Relaxed structures: FePdPt2Ni4

Hydrostatic pressure was applied to FePdPt2Ni4. The atoms and the lattice relaxed at each pressure.

FePdPt2Ni4 (P-4m2), spin-polarized, relaxed in PBEsol (VASP):
{"group": "P-4m2", "cell": {"a": 3.654, "c": 14.76}, "sites": [["Fe", "2g", 0, 0.5, 0.6213], ["Ni", "1a", 0, 0, 0], ["Ni", "1d", 0, 0, 0.5], ["Ni", "2f", 0.5, 0.5, 0.2588], ["Ni", "2g", 0, 0.5, 0.3776], ["Ni", "2g", 0, 0.5, 0.8736], ["Pd", "2g", 0, 0.5, 0.1292], ["Pt", "1b", 0.5, 0.5, 0], ["Pt", "1c", 0.5, 0.5, 0.5], ["Pt", "2e", 0, 0, 0.2586]]}

FePdPt2Ni4 (P-4m2), at 3 GPa, spin-polarized, relaxed in PBEsol (VASP):
{"group": "P-4m2", "cell": {"a": 3.637, "c": 14.716}, "sites": [["Fe", "2g", 0, 0.5, 0.6212], ["Ni", "1a", 0, 0, 0], ["Ni", "1d", 0, 0, 0.5], ["Ni", "2f", 0.5, 0.5, 0.259], ["Ni", "2g", 0, 0.5, 0.3777], ["Ni", "2g", 0, 0.5, 0.8733], ["Pd", "2g", 0, 0.5, 0.1293], ["Pt", "1b", 0.5, 0.5, 0], ["Pt", "1c", 0.5, 0.5, 0.5], ["Pt", "2e", 0, 0, 0.2587]]}

FePdPt2Ni4 (P-4m2), at 6 GPa, spin-polarized, relaxed in PBEsol (VASP):
{"group": "P-4m2", "cell": {"a": 3.622, "c": 14.659}, "sites": [["Fe", "2g", 0, 0.5, 0.6212], ["Ni", "1a", 0, 0, 0], ["Ni", "1d", 0, 0, 0.5], ["Ni", "2f", 0.5, 0.5, 0.2589], ["Ni", "2g", 0, 0.5, 0.3777], ["Ni", "2g", 0, 0.5, 0.8733], ["Pd", "2g", 0, 0.5, 0.1293], ["Pt", "1b", 0.5, 0.5, 0], ["Pt", "1c", 0.5, 0.5, 0.5], ["Pt", "2e", 0, 0, 0.2587]]}

FePdPt2Ni4 (P-4m2), at 12 GPa, spin-polarized, relaxed in PBEsol (VASP):
{"group": "P-4m2", "cell": {"a": 3.595, "c": 14.561}, "sites": [["Fe", "2g", 0, 0.5, 0.6212], ["Ni", "1a", 0, 0, 0], ["Ni", "1d", 0, 0, 0.5], ["Ni", "2f", 0.5, 0.5, 0.2589], ["Ni", "2g", 0, 0.5, 0.3778], ["Ni", "2g", 0, 0.5, 0.8731], ["Pd", "2g", 0, 0.5, 0.1293], ["Pt", "1b", 0.5, 0.5, 0], ["Pt", "1c", 0.5, 0.5, 0.5], ["Pt", "2e", 0, 0, 0.2586]]}
